Computed properties of LiLu2O3H (Immm)

LiLu2O3H was modelled from LiLa2O3H (Immm) by replacing La by Lu.

Method
Our DFT code relaxed the cell in PBEsol, with our DFT code's soft PAW datasets, plane waves to 420 eV, Gaussian smearing of 0.1 eV. That geometry also served for the hybrid DD-PBE0+SOC (our DFT code). A copy was also relaxed with the hybrid HSE06 (our DFT code).

Computing times, on virtual CPUs of a shared AMD EPYC server
Method | k-points | One run
PBEsol (our DFT code) | 10×10×10 | 57 s on 1 CPU
r2SCAN (our DFT code) | 10×10×10 | 48 s on 1 CPU
mBEEF (VASP) | 10×10×10 | not given
DD-PBE0+SOC (our DFT code) | 6×6×6 | 1.9 min on 6 CPUs
HSE06 (our DFT code) | 10×10×10 | 2.4 min on 16 CPUs
HSE06 (VASP) | 5×5×5 | not given
HSE06+BSE (VASP) | 7×7×7 | not given
One run is the wall time to compute the 7-atom cell from scratch, at fixed geometry with those k-points, plus any analysis of its bands, orbitals and charges, which differs between methods. One run of DD-PBE0+SOC (our DFT code) leaves out the run for its permittivity. Semilocal runs correct the energies, forces and stresses of HSE06 (VASP) for a coarse k-mesh, and a single run's time leaves them out. The time of a method with +BSE in its name includes its semilocal bands and screening, but not the run whose gap it borrows.

DD-PBE0 is a dielectric-dependent global hybrid on PBE, whose share of exact exchange is 1/ε∞. By the cell's electronic permittivity in r2SCAN, 1/ε∞ is 20.9%.

Structure
data_LiLu2O3H
_symmetry_space_group_name_H-M 'Immm'
_symmetry_Int_Tables_number 71
_cell_length_a 3.258
_cell_length_b 3.499
_cell_length_c 11.788
_cell_angle_alpha 90
_cell_angle_beta 90
_cell_angle_gamma 90
loop_
_atom_site_label
_atom_site_fract_x
_atom_site_fract_y
_atom_site_fract_z
H1 0.5 0 0
Li1 0 0 0
O1 0 0.5 0
O2 0 0 0.1776
Lu1 0 0 0.3644

Properties
Band gap (eV): PBEsol gives 1.90, HSE06 gives 3.36, DD-PBE0+SOC gives 3.78
Formation energy (eV/atom): PBEsol gives −2.602, HSE06 gives −2.630
Volume per atom (Å³): PBEsol gives 9.60, HSE06 gives 9.80
Bulk modulus (GPa): PBEsol gives 164
Harmonic-mean electron mass (m_e): PBEsol gives 0.401, HSE06 gives 0.422
Harmonic-mean hole mass (m_e): PBEsol gives 0.74, HSE06 gives 0.75

In PBEsol the gap is indirect; the valence edge is mainly O p and H s; the conduction edge is mainly Lu d. Excitons were added by the Bethe-Salpeter equation (HSE06+BSE, in VASP), on r2SCAN bands moved rigidly to the gap of HSE06. The equation's k-mesh and limited bands can put its refractive index 5% off, or 10% near the absorption edge. HSE06's gap is often 1 to 3 eV too narrow in a wide-gap crystal, and about 1 eV in a thin film, which puts the excitons too low by as much, and an index up to 15% too high. In HSE06+BSE, the mean refractive index at 589 nm is 2.25.

Stability
At 0 K, PBEsol finds no imaginary vibration at the zone centre, though the machine-learned potential MACE-MPA-0 finds it unstable, with imaginary vibration in a supercell of 28 atoms (down to 171i cm⁻¹).